Magnetic moments of K2Mn4O7 (P-31m)

The starting structure is that of Rb2In4O7 (P-31m), with In replaced by Mn, and Rb replaced by K.

Method
VASP relaxed the atoms and the lattice in PBE+U, with PBE PAW potentials (O, K_sv, Mn_pv), a 520 eV cutoff, Gaussian smearing of 0.05 eV, U = 3.9 eV on Mn d and 5×5×3 k-points along the computed cell's own vectors. r2SCAN was run once at that geometry, with no U, from the same starting spins. The spins are collinear and spin–orbit coupling is left out, so no moment has an orbital part. An atom's moment is the part within a sphere round it, so the atoms' moments needn't add up to the cell's. In a test, such moments on V to Ni lay typically 0.2 to 0.4 μB from measured ordered moments. In a test, a search of spin orders like the one below ended with antiparallel spins for three in four known antiferromagnets, and with parallel ones for seven in eight ferromagnets.

Computing times, on virtual CPUs of a shared Intel Xeon server
Method | k-points | Work | Runs | Total CPU time
PBE+U (VASP) | 5×5×3 | 1 cell of 13 atoms, relaxed | 7 | 85 min
r2SCAN (VASP) | 5×5×3 | 1 cell of 13 atoms, fixed geometry | 1 | 9.1 min
A total includes any relaxation, mostly from another method's geometry, and further runs for band edges, spin states, other properties or references, whose cells and meshes can differ.

In a metal, r2SCAN tends to overstate moments. The PBE+U formation energy is against the pure elements, each relaxed by the same method but with no U on Mn. It includes the fitted corrections of Wang et al. (2021) that the Materials Project uses: −0.687 eV for each O and −1.668 eV for each Mn. In a test on known compounds, such values lay typically 0.05 eV per atom from measured enthalpies, and over 0.18 in one case of ten. It doesn't show whether the crystal is stable against other compounds.

Structure
The crystal is trigonal (P-31m). Its 13-atom cell in extended XYZ format, in Å:
13
Lattice="5.2683 0 0 -2.6341 4.5625 0 0 0 7.0857" pbc="T T T"
O 1.981 0 4.629
O 1.644 2.847 4.629
O 0.99 1.715 2.457
O -1.644 2.847 2.457
O -0.99 1.715 4.629
O 0 0 0
O 3.288 0 2.457
K 0 3.042 0
K 2.634 1.521 0
Mn 0 0 5.127
Mn 2.634 1.521 3.543
Mn 0 0 1.959
Mn 0 3.042 3.543

Spin moments in μB, in the same order of atoms:
PBE+U: −0.09 −0.09 −0.09 −0.09 −0.09 0.03 −0.09 0.00 0.00 4.45 3.51 4.45 3.51
r2SCAN: −0.01 −0.01 −0.01 −0.01 −0.01 0.11 −0.01 0.00 0.00 4.29 3.31 4.29 3.31

Results
Property | Method and value
Net spin moment of the 13-atom cell | PBE+U gives 16.00 μB, r2SCAN gives 16.00 μB
Formation energy | PBE+U gives −1.930 eV/atom
Volume | PBE+U gives 13.10 Å³ per atom

In PBE+U the state given has parallel spins, and no gap or one of under 0.1 eV. Its spins started with sizes of 5 μB on Mn. The crystal was first relaxed from a start with parallel spins, and two other patterns of signs were then tried at that geometry. The first state is the one given. The nearest other had antiparallel spins that cancel, and lay 32 meV per atom of Mn above it. An order that wasn't tried may lie lower. The relaxation kept the symmetry of the atoms and their starting spins. Any distortions of under 0.02 Å were then averaged out.